Relaxed structures: Pb2SnTiO6

In Pb2SnTiO6, every Pb atom was replaced by Ca, Ge or Ba. Each began in the structure of Pb2SnTiO6, and the atoms and the lattice relaxed within its symmetry.

Ca2SnTiO6 (Amm2), unstable to distortion according to a learned potential, relaxed in PBE (VASP):
{"group": "Amm2", "cell": {"a": 7.884, "b": 5.637, "c": 5.851}, "sites": [["Ca", "4c", 0.2395, 0, 0.9528], ["O", "4c", 0.2401, 0, 0.55], ["O", "4d", 0, 0.2448, 0.7959], ["O", "4e", 0.5, 0.2311, 0.8004], ["Sn", "2b", 0.5, 0, 0.5242], ["Ti", "2a", 0, 0, 0.4916]]}

Ba2SnTiO6 (Amm2), relaxed in PBE (VASP):
{"group": "Amm2", "cell": {"a": 8.139, "b": 5.885, "c": 5.922}, "sites": [["Ba", "4c", 0.245, 0, 0.0134], ["O", "4c", 0.2412, 0, 0.5308], ["O", "4d", 0, 0.2391, 0.2864], ["O", "4e", 0.5, 0.2493, 0.2718], ["Sn", "2b", 0.5, 0, 0.5212], ["Ti", "2a", 0, 0, 0.4879]]}

Ba2SnTiO6 (Amm2), held on the lattice of Pb2SnTiO6, relaxed in PBE (VASP):
{"group": "Amm2", "cell": {"a": 7.993, "b": 5.805, "c": 5.953}, "sites": [["Ba", "4c", 0.245, 0, 0.0133], ["O", "4c", 0.2411, 0, 0.5322], ["O", "4d", 0, 0.2405, 0.2846], ["O", "4e", 0.5, 0.249, 0.2721], ["Sn", "2b", 0.5, 0, 0.5216], ["Ti", "2a", 0, 0, 0.4878]]}
